HfZrW2Si2 (P-62m)

HfZrW2Si2 was derived from HfZrRe2Si2 (Amm2; itself made from HfReSi by substitution) by rearranging the Zr and Hf atoms into a pattern of space group P-62m, then replacing Re by W.

How was it computed?
PBE: plane-wave DFT (VASP), gave the structure
SevenNet-l3i5: machine-learned potential, relaxed for itself

Computing times, on virtual CPUs of a shared server
Method | k-points | One run
PBE (VASP) | 5×5×5 | 1.8 min on 6 CPUs
revTPSS (VASP) | 5×5×5 | 3.3 min on 6 CPUs
SevenNet-l3i5 | n/a | under 1 s on 1 CPU
One run is the wall time to compute the 18-atom cell from scratch, at fixed geometry with those k-points, plus any analysis of its bands, orbitals and charges, which differs between methods.

The density of states is a broadened average over interpolated bands, and can be 20% or more from the value at the Fermi level itself. The orbitals' densities at the program's own Fermi level add up to more than the PBE density of states. Two such values in three are over 10% too low, and some by half.

What does the calculation predict?
Property | PBE | SevenNet-l3i5
Formation energy (eV/atom) | −0.527 | −0.631
Volume per atom (Å³) | 16.75 | 16.70
Density of states within 0.4 eV of E_F (states/eV per atom) | 0.81 | n/a

It has no band gap in PBE, and the states at the Fermi level are mainly W d.

What is known of its stability?
At 0 K, SevenNet-l3i5 finds a vibration that is very soft or unstable.

Where are the atoms?
The crystal is hexagonal, P-62m (No. 189), with a = 7.058 Å, c = 6.986 Å. Its sites are Si 4h (1/3, 2/3, 0.249), 1b (0, 0, 1/2), 1a (0, 0, 0); Zr 3g (0, 0.4008, 1/2); Hf 3f (0, 0.3983, 0); W 6i (0, 0.7434, 0.247).